Relaxed structures: In2GaAsSb2

In In2GaAsSb2, every As atom was replaced by N or P. Each began in the structure of In2GaAsSb2, and the atoms and the lattice relaxed within its symmetry.

In2GaAsSb2 (P3m1), relaxed in PBEsol+D3(BJ) (GPAW):
{"group": "P3m1", "cell": {"a": 4.356, "c": 21.38}, "sites": [["As", "1a", 0, 0, 0.625], ["As", "1c", "2/3", "1/3", 0.4653], ["Ga", "1a", 0, 0, 0.9936], ["Ga", "1c", "2/3", "1/3", 0.8323], ["In", "1a", 0, 0, 0.5029], ["In", "1b", "1/3", "2/3", 0.1654], ["In", "1b", "1/3", "2/3", 0.663], ["In", "1c", "2/3", "1/3", 0.3439], ["Sb", "1a", 0, 0, 0.1159], ["Sb", "1b", "1/3", "2/3", 0.2943], ["Sb", "1b", "1/3", "2/3", 0.7934], ["Sb", "1c", "2/3", "1/3", 0.955]]}

In2GaAsSb2 (P3m1), relaxed in r2SCAN+SOC (our DFT code):
{"group": "P3m1", "cell": {"a": 4.431, "c": 21.756}, "sites": [["As", "1a", 0, 0, 0.6248], ["As", "1c", "2/3", "1/3", 0.4651], ["Ga", "1a", 0, 0, 0.9938], ["Ga", "1c", "2/3", "1/3", 0.8326], ["In", "1a", 0, 0, 0.503], ["In", "1b", "1/3", "2/3", 0.1651], ["In", "1b", "1/3", "2/3", 0.6629], ["In", "1c", "2/3", "1/3", 0.3439], ["Sb", "1a", 0, 0, 0.1158], ["Sb", "1b", "1/3", "2/3", 0.2944], ["Sb", "1b", "1/3", "2/3", 0.7937], ["Sb", "1c", "2/3", "1/3", 0.955]]}

In2GaAsSb2 (P3m1), relaxed in mBEEF (VASP):
{"group": "P3m1", "cell": {"a": 4.438, "c": 21.742}, "sites": [["As", "1a", 0, 0, 0.6246], ["As", "1c", "2/3", "1/3", 0.4641], ["Ga", "1a", 0, 0, 0.9951], ["Ga", "1c", "2/3", "1/3", 0.8327], ["In", "1a", 0, 0, 0.5024], ["In", "1b", "1/3", "2/3", 0.165], ["In", "1b", "1/3", "2/3", 0.6631], ["In", "1c", "2/3", "1/3", 0.3426], ["Sb", "1a", 0, 0, 0.1169], ["Sb", "1b", "1/3", "2/3", 0.2941], ["Sb", "1b", "1/3", "2/3", 0.7938], ["Sb", "1c", "2/3", "1/3", 0.9556]]}

In2GaAsSb2 (P3m1), relaxed in PBE0-1/3+SOC (our DFT code):
{"group": "P3m1", "cell": {"a": 4.405, "c": 21.578}, "sites": [["As", "1a", 0, 0, 0.6248], ["As", "1c", "2/3", "1/3", 0.4643], ["Ga", "1a", 0, 0, 0.9947], ["Ga", "1c", "2/3", "1/3", 0.8331], ["In", "1a", 0, 0, 0.5024], ["In", "1b", "1/3", "2/3", 0.1647], ["In", "1b", "1/3", "2/3", 0.6633], ["In", "1c", "2/3", "1/3", 0.3422], ["Sb", "1a", 0, 0, 0.1167], ["Sb", "1b", "1/3", "2/3", 0.2943], ["Sb", "1b", "1/3", "2/3", 0.7939], ["Sb", "1c", "2/3", "1/3", 0.9557]]}

In2GaAsSb2 (P3m1), relaxed in LDA (CP2K):
{"group": "P3m1", "cell": {"a": 4.379, "c": 21.47}, "sites": [["As", "1a", 0, 0, 0.6252], ["As", "1c", "2/3", "1/3", 0.4651], ["Ga", "1a", 0, 0, 0.9935], ["Ga", "1c", "2/3", "1/3", 0.8325], ["In", "1a", 0, 0, 0.503], ["In", "1b", "1/3", "2/3", 0.165], ["In", "1b", "1/3", "2/3", 0.6633], ["In", "1c", "2/3", "1/3", 0.3436], ["Sb", "1a", 0, 0, 0.1157], ["Sb", "1b", "1/3", "2/3", 0.2942], ["Sb", "1b", "1/3", "2/3", 0.7939], ["Sb", "1c", "2/3", "1/3", 0.9549]]}

In2GaNSb2 (P3m1), relaxed in r2SCAN (our DFT code):
{"group": "P3m1", "cell": {"a": 4.161, "c": 20.756}, "sites": [["Ga", "1a", 0, 0, 0.9914], ["Ga", "1c", "2/3", "1/3", 0.8169], ["In", "1a", 0, 0, 0.5068], ["In", "1b", "1/3", "2/3", 0.1811], ["In", "1b", "1/3", "2/3", 0.6327], ["In", "1c", "2/3", "1/3", 0.3799], ["N", "1a", 0, 0, 0.6098], ["N", "1c", "2/3", "1/3", 0.4823], ["Sb", "1a", 0, 0, 0.1187], ["Sb", "1b", "1/3", "2/3", 0.3143], ["Sb", "1b", "1/3", "2/3", 0.771], ["Sb", "1c", "2/3", "1/3", 0.945]]}

In2GaNSb2 (P3m1), relaxed in PBEsol (our DFT code):
{"group": "P3m1", "cell": {"a": 4.135, "c": 20.715}, "sites": [["Ga", "1a", 0, 0, 0.9915], ["Ga", "1c", "2/3", "1/3", 0.8168], ["In", "1a", 0, 0, 0.5068], ["In", "1b", "1/3", "2/3", 0.1815], ["In", "1b", "1/3", "2/3", 0.6325], ["In", "1c", "2/3", "1/3", 0.3804], ["N", "1a", 0, 0, 0.61], ["N", "1c", "2/3", "1/3", 0.4828], ["Sb", "1a", 0, 0, 0.1185], ["Sb", "1b", "1/3", "2/3", 0.3144], ["Sb", "1b", "1/3", "2/3", 0.7703], ["Sb", "1c", "2/3", "1/3", 0.9446]]}

In2GaNSb2 (P3m1), relaxed in r2SCAN+SOC (our DFT code):
{"group": "P3m1", "cell": {"a": 4.159, "c": 20.761}, "sites": [["Ga", "1a", 0, 0, 0.9915], ["Ga", "1c", "2/3", "1/3", 0.8169], ["In", "1a", 0, 0, 0.5069], ["In", "1b", "1/3", "2/3", 0.1811], ["In", "1b", "1/3", "2/3", 0.6326], ["In", "1c", "2/3", "1/3", 0.3799], ["N", "1a", 0, 0, 0.6098], ["N", "1c", "2/3", "1/3", 0.4823], ["Sb", "1a", 0, 0, 0.1186], ["Sb", "1b", "1/3", "2/3", 0.3145], ["Sb", "1b", "1/3", "2/3", 0.7708], ["Sb", "1c", "2/3", "1/3", 0.945]]}

In2GaNSb2 (P3m1), relaxed in PBE0-1/3+SOC (our DFT code):
{"group": "P3m1", "cell": {"a": 4.141, "c": 20.58}, "sites": [["Ga", "1a", 0, 0, 0.9924], ["Ga", "1c", "2/3", "1/3", 0.8174], ["In", "1a", 0, 0, 0.5061], ["In", "1b", "1/3", "2/3", 0.1811], ["In", "1b", "1/3", "2/3", 0.6331], ["In", "1c", "2/3", "1/3", 0.3784], ["N", "1a", 0, 0, 0.6088], ["N", "1c", "2/3", "1/3", 0.4817], ["Sb", "1a", 0, 0, 0.1198], ["Sb", "1b", "1/3", "2/3", 0.3148], ["Sb", "1b", "1/3", "2/3", 0.7707], ["Sb", "1c", "2/3", "1/3", 0.9456]]}

In2GaNSb2 (P3m1), relaxed in LDA (CP2K):
{"group": "P3m1", "cell": {"a": 4.108, "c": 20.524}, "sites": [["Ga", "1a", 0, 0, 0.9914], ["Ga", "1c", "2/3", "1/3", 0.8168], ["In", "1a", 0, 0, 0.5066], ["In", "1b", "1/3", "2/3", 0.1811], ["In", "1b", "1/3", "2/3", 0.6329], ["In", "1c", "2/3", "1/3", 0.3796], ["N", "1a", 0, 0, 0.6104], ["N", "1c", "2/3", "1/3", 0.4827], ["Sb", "1a", 0, 0, 0.1186], ["Sb", "1b", "1/3", "2/3", 0.3142], ["Sb", "1b", "1/3", "2/3", 0.7708], ["Sb", "1c", "2/3", "1/3", 0.9448]]}

In2GaPSb2 (P3m1), relaxed in r2SCAN (our DFT code):
{"group": "P3m1", "cell": {"a": 4.382, "c": 21.539}, "sites": [["Ga", "1a", 0, 0, 0.9935], ["Ga", "1c", "2/3", "1/3", 0.8299], ["In", "1a", 0, 0, 0.5032], ["In", "1b", "1/3", "2/3", 0.1678], ["In", "1b", "1/3", "2/3", 0.6576], ["In", "1c", "2/3", "1/3", 0.3497], ["P", "1a", 0, 0, 0.6224], ["P", "1c", "2/3", "1/3", 0.4681], ["Sb", "1a", 0, 0, 0.1165], ["Sb", "1b", "1/3", "2/3", 0.2981], ["Sb", "1b", "1/3", "2/3", 0.7897], ["Sb", "1c", "2/3", "1/3", 0.9534]]}

In2GaPSb2 (P3m1), relaxed in PBEsol (our DFT code):
{"group": "P3m1", "cell": {"a": 4.362, "c": 21.424}, "sites": [["Ga", "1a", 0, 0, 0.9931], ["Ga", "1c", "2/3", "1/3", 0.8292], ["In", "1a", 0, 0, 0.5034], ["In", "1b", "1/3", "2/3", 0.1683], ["In", "1b", "1/3", "2/3", 0.6568], ["In", "1c", "2/3", "1/3", 0.3506], ["P", "1a", 0, 0, 0.6228], ["P", "1c", "2/3", "1/3", 0.4689], ["Sb", "1a", 0, 0, 0.1164], ["Sb", "1b", "1/3", "2/3", 0.2985], ["Sb", "1b", "1/3", "2/3", 0.7891], ["Sb", "1c", "2/3", "1/3", 0.953]]}

In2GaPSb2 (P3m1), relaxed in PBEsol+D3(BJ) (GPAW):
{"group": "P3m1", "cell": {"a": 4.307, "c": 21.164}, "sites": [["Ga", "1a", 0, 0, 0.9931], ["Ga", "1c", "2/3", "1/3", 0.829], ["In", "1a", 0, 0, 0.5032], ["In", "1b", "1/3", "2/3", 0.1685], ["In", "1b", "1/3", "2/3", 0.6567], ["In", "1c", "2/3", "1/3", 0.3507], ["P", "1a", 0, 0, 0.6229], ["P", "1c", "2/3", "1/3", 0.4691], ["Sb", "1a", 0, 0, 0.1166], ["Sb", "1b", "1/3", "2/3", 0.2984], ["Sb", "1b", "1/3", "2/3", 0.7887], ["Sb", "1c", "2/3", "1/3", 0.9529]]}

In2GaPSb2 (P3m1), relaxed in r2SCAN+SOC (our DFT code):
{"group": "P3m1", "cell": {"a": 4.381, "c": 21.536}, "sites": [["Ga", "1a", 0, 0, 0.9935], ["Ga", "1c", "2/3", "1/3", 0.8299], ["In", "1a", 0, 0, 0.5032], ["In", "1b", "1/3", "2/3", 0.1679], ["In", "1b", "1/3", "2/3", 0.6575], ["In", "1c", "2/3", "1/3", 0.3497], ["P", "1a", 0, 0, 0.6224], ["P", "1c", "2/3", "1/3", 0.4681], ["Sb", "1a", 0, 0, 0.1166], ["Sb", "1b", "1/3", "2/3", 0.2982], ["Sb", "1b", "1/3", "2/3", 0.7897], ["Sb", "1c", "2/3", "1/3", 0.9534]]}

In2GaPSb2 (P3m1), relaxed in PBE0-1/3+SOC (our DFT code):
{"group": "P3m1", "cell": {"a": 4.356, "c": 21.369}, "sites": [["Ga", "1a", 0, 0, 0.9943], ["Ga", "1c", "2/3", "1/3", 0.8304], ["In", "1a", 0, 0, 0.5027], ["In", "1b", "1/3", "2/3", 0.1674], ["In", "1b", "1/3", "2/3", 0.658], ["In", "1c", "2/3", "1/3", 0.3481], ["P", "1a", 0, 0, 0.6223], ["P", "1c", "2/3", "1/3", 0.4674], ["Sb", "1a", 0, 0, 0.1174], ["Sb", "1b", "1/3", "2/3", 0.2981], ["Sb", "1b", "1/3", "2/3", 0.7899], ["Sb", "1c", "2/3", "1/3", 0.954]]}

In2GaPSb2 (P3m1), relaxed in LDA (CP2K):
{"group": "P3m1", "cell": {"a": 4.329, "c": 21.242}, "sites": [["Ga", "1a", 0, 0, 0.9931], ["Ga", "1c", "2/3", "1/3", 0.8293], ["In", "1a", 0, 0, 0.5033], ["In", "1b", "1/3", "2/3", 0.1681], ["In", "1b", "1/3", "2/3", 0.6571], ["In", "1c", "2/3", "1/3", 0.3502], ["P", "1a", 0, 0, 0.6229], ["P", "1c", "2/3", "1/3", 0.4688], ["Sb", "1a", 0, 0, 0.1165], ["Sb", "1b", "1/3", "2/3", 0.2984], ["Sb", "1b", "1/3", "2/3", 0.7893], ["Sb", "1c", "2/3", "1/3", 0.953]]}

In2GaPSb2 (P3m1), held on the lattice of In2GaAsSb2, relaxed in r2SCAN (our DFT code):
{"group": "P3m1", "cell": {"a": 4.432, "c": 21.758}, "sites": [["Ga", "1a", 0, 0, 0.9939], ["Ga", "1c", "2/3", "1/3", 0.8301], ["In", "1a", 0, 0, 0.503], ["In", "1b", "1/3", "2/3", 0.1677], ["In", "1b", "1/3", "2/3", 0.6575], ["In", "1c", "2/3", "1/3", 0.3493], ["P", "1a", 0, 0, 0.6221], ["P", "1c", "2/3", "1/3", 0.4676], ["Sb", "1a", 0, 0, 0.117], ["Sb", "1b", "1/3", "2/3", 0.2983], ["Sb", "1b", "1/3", "2/3", 0.7898], ["Sb", "1c", "2/3", "1/3", 0.9536]]}

In2GaPSb2 (P3m1), held on the lattice of In2GaAsSb2, relaxed in PBEsol (our DFT code):
{"group": "P3m1", "cell": {"a": 4.414, "c": 21.646}, "sites": [["Ga", "1a", 0, 0, 0.9935], ["Ga", "1c", "2/3", "1/3", 0.8293], ["In", "1a", 0, 0, 0.5032], ["In", "1b", "1/3", "2/3", 0.1682], ["In", "1b", "1/3", "2/3", 0.6567], ["In", "1c", "2/3", "1/3", 0.3503], ["P", "1a", 0, 0, 0.6224], ["P", "1c", "2/3", "1/3", 0.4684], ["Sb", "1a", 0, 0, 0.1169], ["Sb", "1b", "1/3", "2/3", 0.2986], ["Sb", "1b", "1/3", "2/3", 0.7892], ["Sb", "1c", "2/3", "1/3", 0.9532]]}

In2GaPSb2 (P3m1), held on the lattice of In2GaAsSb2, relaxed in r2SCAN+SOC (our DFT code):
{"group": "P3m1", "cell": {"a": 4.431, "c": 21.756}, "sites": [["Ga", "1a", 0, 0, 0.9938], ["Ga", "1c", "2/3", "1/3", 0.83], ["In", "1a", 0, 0, 0.5031], ["In", "1b", "1/3", "2/3", 0.1678], ["In", "1b", "1/3", "2/3", 0.6574], ["In", "1c", "2/3", "1/3", 0.3494], ["P", "1a", 0, 0, 0.6221], ["P", "1c", "2/3", "1/3", 0.4677], ["Sb", "1a", 0, 0, 0.117], ["Sb", "1b", "1/3", "2/3", 0.2984], ["Sb", "1b", "1/3", "2/3", 0.7897], ["Sb", "1c", "2/3", "1/3", 0.9536]]}

In2GaPSb2 (P3m1), held on the lattice of In2GaAsSb2, relaxed in mBEEF (VASP):
{"group": "P3m1", "cell": {"a": 4.438, "c": 21.744}, "sites": [["Ga", "1a", 0, 0, 0.9951], ["Ga", "1c", "2/3", "1/3", 0.8309], ["In", "1a", 0, 0, 0.5022], ["In", "1b", "1/3", "2/3", 0.1678], ["In", "1b", "1/3", "2/3", 0.6573], ["In", "1c", "2/3", "1/3", 0.3479], ["P", "1a", 0, 0, 0.6214], ["P", "1c", "2/3", "1/3", 0.4664], ["Sb", "1a", 0, 0, 0.1181], ["Sb", "1b", "1/3", "2/3", 0.298], ["Sb", "1b", "1/3", "2/3", 0.7901], ["Sb", "1c", "2/3", "1/3", 0.9547]]}

In2GaPSb2 (P3m1), held on the lattice of In2GaAsSb2, relaxed in PBE0-1/3+SOC (our DFT code) (doubtful: a control may not isolate what it is meant to, or may not be quite as described):
{"group": "P3m1", "cell": {"a": 4.406, "c": 21.668}, "sites": [["Ga", "1a", 0, 0, 0.9942], ["Ga", "1c", "2/3", "1/3", 0.83], ["In", "1a", 0, 0, 0.5029], ["In", "1b", "1/3", "2/3", 0.168], ["In", "1b", "1/3", "2/3", 0.6574], ["In", "1c", "2/3", "1/3", 0.349], ["P", "1a", 0, 0, 0.6219], ["P", "1c", "2/3", "1/3", 0.4673], ["Sb", "1a", 0, 0, 0.1175], ["Sb", "1b", "1/3", "2/3", 0.2983], ["Sb", "1b", "1/3", "2/3", 0.7895], ["Sb", "1c", "2/3", "1/3", 0.9539]]}

In2GaPSb2 (P3m1), held on the lattice of In2GaAsSb2, relaxed in LDA (CP2K):
{"group": "P3m1", "cell": {"a": 4.379, "c": 21.467}, "sites": [["Ga", "1a", 0, 0, 0.9934], ["Ga", "1c", "2/3", "1/3", 0.8295], ["In", "1a", 0, 0, 0.5032], ["In", "1b", "1/3", "2/3", 0.168], ["In", "1b", "1/3", "2/3", 0.6571], ["In", "1c", "2/3", "1/3", 0.3498], ["P", "1a", 0, 0, 0.6226], ["P", "1c", "2/3", "1/3", 0.4683], ["Sb", "1a", 0, 0, 0.117], ["Sb", "1b", "1/3", "2/3", 0.2985], ["Sb", "1b", "1/3", "2/3", 0.7894], ["Sb", "1c", "2/3", "1/3", 0.9533]]}
